Relaxed structures from a DFT study of Cl on P's site in AlP (F-43m)

They can include metastable forms, forms that only their symmetry keeps from distorting, and reference structures, such as a clean host or a free molecule. Many lattices were held, and may come from another functional.

A supercell with the defect (32 Al, 1 Cl and 31 P atoms, charge +2), relaxed in r2SCAN:
64
Lattice="0 10.945 0 -10.945 0 0 0 0 10.945" pbc="T T T"
Al -5.447 0.001 0
Al -2.761 2.736 0
Al 0.001 5.498 0
Al -8.209 8.184 0
P -1.376 4.112 1.344
P -6.833 9.568 1.344
Cl -9.578 1.368 1.369
P -4.105 1.368 1.369
P -6.833 4.112 1.393
P -9.577 6.84 1.369
P -4.105 6.84 1.369
P -1.376 9.568 1.393
Al -2.761 0.001 2.735
Al -5.447 2.736 2.735
Al -8.209 5.498 2.735
Al -2.746 5.483 2.745
Al -5.462 8.199 2.745
Al 0.001 8.184 2.735
Al -0.157 2.894 2.893
Al -8.05 10.787 2.894
P -1.376 1.343 4.113
P -6.833 1.392 4.113
P -9.553 4.112 4.113
P -4.104 4.106 4.106
P -6.839 6.841 4.106
P -1.37 6.84 4.106
P -9.602 9.568 4.113
P -4.105 9.575 4.106
Al 0.001 0.001 5.497
Al -8.209 2.736 5.497
Al -2.746 2.746 5.482
Al -5.468 5.477 5.476
Al -0.009 5.483 5.482
Al -8.199 8.199 5.482
Al -2.739 8.206 5.476
Al -5.462 10.936 5.482
P -9.577 1.368 6.841
P -4.105 1.368 6.841
P -6.839 4.106 6.842
P -1.37 4.106 6.84
P -9.577 6.84 6.841
P -4.105 6.84 6.841
P -6.839 9.575 6.84
P -1.37 9.575 6.842
Al -8.209 0.001 8.183
Al -5.462 2.746 8.198
Al 0.001 2.736 8.183
Al -8.199 5.483 8.198
Al -2.739 5.477 8.205
Al -5.468 8.206 8.205
Al -0.009 8.199 8.198
Al -2.746 10.936 8.198
P -6.833 1.343 9.57
P -1.376 1.392 9.569
P -9.602 4.112 9.57
P -4.106 4.106 9.576
P -6.839 6.839 9.576
P -1.37 6.841 9.576
P -9.553 9.568 9.569
P -4.104 9.575 9.576
Al -8.051 2.894 10.787
Al -0.158 10.787 10.786
Al -5.462 5.483 10.935
Al -2.746 8.199 10.935

A supercell with the defect (108 Al, 1 Cl and 107 P atoms, charge +2), relaxed in r2SCAN:
216
Lattice="0 16.4175 0 -16.4175 0 0 0 0 16.4175" pbc="T T T"
Al -10.907 0.003 0.002
Al -2.774 2.733 0.003
Al -16.414 5.511 0.002
Al -13.684 13.643 0.003
P -1.378 4.114 1.343
P -12.303 15.04 1.343
Cl -15.047 1.371 1.365
P -9.56 1.368 1.368
P -4.122 1.368 1.368
P -12.303 4.114 1.393
P -6.84 4.108 1.368
P -9.574 6.843 1.372
P -4.107 6.843 1.364
P -15.049 6.858 1.368
P -12.31 9.577 1.368
P -6.841 9.577 1.368
P -1.372 9.577 1.368
P -15.05 12.296 1.368
P -9.574 12.31 1.364
P -4.107 12.31 1.373
P -6.841 15.046 1.368
P -1.378 15.039 1.394
Al -2.775 0.002 2.734
Al -10.907 2.734 2.733
Al -5.484 2.742 2.742
Al -13.684 5.511 2.733
Al -8.204 5.477 2.737
Al -2.755 5.491 2.746
Al -10.941 8.214 2.737
Al -5.475 8.211 2.739
Al -0.006 8.22 2.742
Al -13.675 10.933 2.742
Al -8.206 10.942 2.739
Al -2.741 10.94 2.738
Al -16.415 13.643 2.734
Al -10.926 13.662 2.746
Al -5.478 13.677 2.738
Al -8.197 16.412 2.742
Al -0.167 2.903 2.903
Al -13.515 16.25 2.903
P -1.378 1.342 4.114
P -12.303 1.394 4.114
P -6.841 1.368 4.108
P -15.024 4.114 4.114
P -9.574 4.108 4.107
P -4.105 4.103 4.104
P -12.31 6.844 4.107
P -6.84 6.841 4.106
P -1.368 6.841 4.104
P -15.05 9.577 4.108
P -9.576 9.577 4.106
P -4.106 9.576 4.106
P -12.314 12.312 4.104
P -6.842 12.312 4.106
P -1.372 12.309 4.108
P -15.076 15.039 4.114
P -9.576 15.05 4.104
P -4.108 15.046 4.108
Al -16.415 0.002 5.511
Al -13.684 2.733 5.51
Al -8.204 2.738 5.477
Al -2.755 2.746 5.492
Al -10.941 5.476 5.476
Al -5.475 5.477 5.477
Al -0.01 5.491 5.491
Al -13.679 8.214 5.477
Al -8.207 8.21 5.475
Al -2.741 8.211 5.477
Al -10.94 10.942 5.477
Al -5.474 10.943 5.475
Al -0.002 10.94 5.477
Al -13.671 13.662 5.492
Al -8.206 13.677 5.477
Al -2.74 13.677 5.477
Al -10.926 16.408 5.491
Al -5.478 16.416 5.477
P -9.574 1.373 6.843
P -4.107 1.363 6.844
P -12.31 4.107 6.843
P -6.84 4.105 6.841
P -1.368 4.103 6.842
P -15.045 6.843 6.843
P -9.577 6.841 6.841
P -4.105 6.841 6.841
P -12.312 9.577 6.841
P -6.841 9.577 6.841
P -1.37 9.576 6.842
P -15.054 12.31 6.844
P -9.577 12.313 6.841
P -4.105 12.312 6.842
P -12.314 15.05 6.842
P -6.842 15.048 6.842
P -1.372 15.046 6.844
P -15.05 1.368 6.858
Al -10.941 2.738 8.213
Al -5.475 2.739 8.211
Al -0.006 2.742 8.221
Al -13.679 5.477 8.213
Al -8.207 5.475 8.21
Al -2.741 5.477 8.211
Al -10.942 8.21 8.21
Al -5.474 8.21 8.21
Al -0.002 8.211 8.211
Al -13.678 10.942 8.211
Al -8.207 10.944 8.21
Al -2.739 10.943 8.21
Al -10.94 13.677 8.211
Al -5.474 13.678 8.21
Al -0.002 13.677 8.214
Al -13.675 16.412 8.221
Al -8.206 16.415 8.211
Al -2.741 16.416 8.214
P -12.31 1.368 9.577
P -6.841 1.368 9.577
P -1.372 1.368 9.577
P -15.049 4.108 9.577
P -9.576 4.106 9.577
P -4.105 4.105 9.576
P -12.312 6.841 9.577
P -6.841 6.841 9.577
P -1.369 6.841 9.576
P -15.049 9.577 9.577
P -9.576 9.577 9.577
P -4.105 9.577 9.577
P -12.312 12.312 9.576
P -6.841 12.312 9.577
P -1.37 12.312 9.578
P -15.05 15.046 9.577
P -9.576 15.048 9.576
P -4.106 15.048 9.578
Al -10.941 -0.001 10.94
Al -13.675 2.742 10.933
Al -8.206 2.739 10.942
Al -2.74 2.738 10.94
Al -10.94 5.478 10.942
Al -5.474 5.475 10.944
Al -0.001 5.477 10.94
Al -13.678 8.212 10.942
Al -8.207 8.21 10.943
Al -2.739 8.21 10.944
Al -10.942 10.944 10.944
Al -5.474 10.944 10.944
Al -0.002 10.942 10.942
Al -13.679 13.677 10.94
Al -8.207 13.679 10.944
Al -2.741 13.677 10.942
Al -5.475 16.415 10.942
Al -0.006 16.412 10.933
P -15.049 1.368 12.296
P -9.574 1.364 12.31
P -4.107 1.373 12.31
P -12.314 4.104 12.312
P -6.841 4.106 12.312
P -1.371 4.108 12.31
P -15.054 6.843 12.31
P -9.576 6.841 12.312
P -4.105 6.841 12.313
P -12.312 9.576 12.312
P -6.841 9.577 12.313
P -1.369 9.577 12.312
P -15.045 12.31 12.31
P -9.577 12.313 12.313
P -4.105 12.313 12.313
P -12.31 15.046 12.31
P -6.84 15.048 12.312
P -1.368 15.05 12.312
Al -13.684 0.003 13.643
Al -16.414 2.734 13.643
Al -8.204 -0.001 13.677
Al -10.926 2.747 13.662
Al -5.477 2.738 13.677
Al -13.671 5.492 13.662
Al -8.206 5.478 13.676
Al -2.74 5.476 13.677
Al -10.94 8.212 13.676
Al -5.474 8.21 13.678
Al -0.001 8.214 13.677
Al -13.679 10.94 13.677
Al -8.207 10.944 13.678
Al -2.741 10.942 13.677
Al -10.941 13.678 13.677
Al -5.475 13.677 13.677
Al -0.01 13.662 13.662
Al -2.755 16.408 13.662
P -12.303 1.343 15.04
P -6.84 1.368 15.046
P -1.378 1.394 15.039
P -15.074 4.114 15.04
P -9.576 4.104 15.05
P -4.107 4.107 15.046
P -12.314 6.842 15.05
P -6.841 6.841 15.048
P -1.371 6.844 15.046
P -15.049 9.577 15.046
P -9.576 9.576 15.048
P -4.105 9.577 15.048
P -12.31 12.31 15.046
P -6.84 12.312 15.048
P -15.024 15.04 15.039
P -9.574 15.046 15.046
P -1.368 12.312 15.05
P -4.105 15.05 15.05
Al -13.517 2.901 16.253
Al -0.167 16.25 16.251
Al -8.197 2.742 16.411
Al -10.926 5.492 16.407
Al -5.477 5.477 16.416
Al -13.675 8.221 16.411
Al -8.206 8.212 16.414
Al -2.74 8.214 16.416
Al -10.941 10.94 16.416
Al -5.475 10.942 16.415
Al -0.006 10.933 16.412
Al -8.204 13.677 16.416
Al -2.755 13.662 16.408
Al -5.484 16.412 16.412

A supercell with the defect (32 Al, 1 Cl and 31 P atoms, charge +2), relaxed in HSE06 with r2SCAN's correction to the forces for the k-mesh:
64
Lattice="0 10.9393 0 -10.9393 0 0 0 0 10.9393" pbc="T T T"
Al -5.443 0.001 0
Al -2.76 2.735 0
Al 0.001 5.496 0
Al -8.204 8.179 0
P -1.377 4.111 1.342
P -6.828 9.562 1.342
Cl -9.573 1.367 1.368
P -4.103 1.367 1.368
P -6.829 4.11 1.393
P -9.572 6.837 1.368
P -4.103 6.836 1.368
P -1.377 9.562 1.393
Al -2.76 0.001 2.734
Al -5.443 2.735 2.734
Al -8.204 5.496 2.734
Al -2.745 5.481 2.744
Al -5.459 8.195 2.744
Al 0.001 8.179 2.734
Al -0.159 2.895 2.894
Al -8.044 10.78 2.894
P -1.377 1.342 4.112
P -6.828 1.392 4.112
P -9.547 4.111 4.112
P -4.102 4.104 4.105
P -6.836 6.837 4.105
P -1.37 6.836 4.104
P -9.598 9.562 4.112
P -4.103 9.57 4.104
Al 0.001 0.001 5.495
Al -8.204 2.735 5.495
Al -2.745 2.745 5.479
Al -5.466 5.474 5.473
Al -0.009 5.481 5.479
Al -8.195 8.195 5.48
Al -2.738 8.201 5.473
Al -5.459 10.93 5.48
P -9.572 1.367 6.838
P -4.103 1.367 6.838
P -6.836 4.104 6.839
P -1.37 4.104 6.837
P -9.572 6.836 6.838
P -4.103 6.837 6.837
P -6.836 9.57 6.837
P -1.37 9.57 6.838
Al -8.204 0.001 8.178
Al -5.459 2.744 8.194
Al 0.001 2.735 8.178
Al -8.195 5.48 8.194
Al -2.738 5.474 8.2
Al -5.466 8.201 8.2
Al -0.009 8.195 8.193
Al -2.745 10.93 8.193
P -6.829 1.341 9.564
P -1.377 1.392 9.563
P -9.598 4.11 9.564
P -4.104 4.104 9.571
P -6.836 6.835 9.571
P -1.37 6.838 9.57
P -9.547 9.562 9.563
P -4.102 9.57 9.57
Al -8.045 2.894 10.78
Al -0.159 10.78 10.778
Al -5.459 5.48 10.93
Al -2.745 8.195 10.929

A supercell with the defect (32 Al, 1 Cl and 31 P atoms, charge +2), relaxed in PBEsol with r2SCAN's correction to the forces for the k-mesh:
64
Lattice="0 10.9427 0 -10.9427 0 0 0 0 10.9427" pbc="T T T"
Al -5.444 0.001 -0.001
Al -2.762 2.736 -0.001
Al 0.001 5.499 -0.001
Al -8.206 8.181 -0.001
P -1.377 4.112 1.34
P -6.83 9.566 1.34
Cl -9.572 1.37 1.366
P -4.104 1.367 1.368
P -6.831 4.112 1.396
P -9.575 6.839 1.368
P -4.104 6.839 1.368
P -1.378 9.565 1.398
Al -2.763 0 2.736
Al -5.444 2.737 2.735
Al -8.206 5.499 2.735
Al -2.744 5.48 2.744
Al -5.462 8.199 2.744
Al 0 8.18 2.736
Al -0.154 2.89 2.89
Al -8.052 10.788 2.89
P -1.378 1.338 4.113
P -6.83 1.396 4.113
P -9.547 4.112 4.113
P -4.102 4.105 4.106
P -6.837 6.84 4.106
P -1.371 6.837 4.107
P -9.605 9.565 4.113
P -4.106 9.571 4.107
Al 0 0 5.499
Al -8.206 2.736 5.498
Al -2.744 2.745 5.479
Al -5.467 5.476 5.474
Al -0.008 5.48 5.48
Al -8.197 8.199 5.48
Al -2.739 8.204 5.475
Al -5.462 10.935 5.48
P -9.575 1.367 6.839
P -4.104 1.367 6.84
P -6.837 4.106 6.841
P -1.371 4.105 6.838
P -9.575 6.839 6.84
P -4.104 6.839 6.84
P -6.837 9.572 6.838
P -1.371 9.572 6.842
Al -8.206 0.001 8.18
Al -5.462 2.746 8.198
Al 0.001 2.737 8.18
Al -8.197 5.481 8.198
Al -2.739 5.476 8.203
Al -5.467 8.204 8.203
Al -0.008 8.199 8.198
Al -2.744 10.935 8.198
P -6.831 1.34 9.567
P -1.377 1.396 9.566
P -9.603 4.112 9.566
P -4.105 4.106 9.573
P -6.837 6.838 9.573
P -1.371 6.84 9.573
P -9.547 9.566 9.566
P -4.102 9.572 9.573
Al -8.056 2.887 10.791
Al -0.154 10.788 10.788
Al -5.462 5.481 10.933
Al -2.744 8.199 10.933
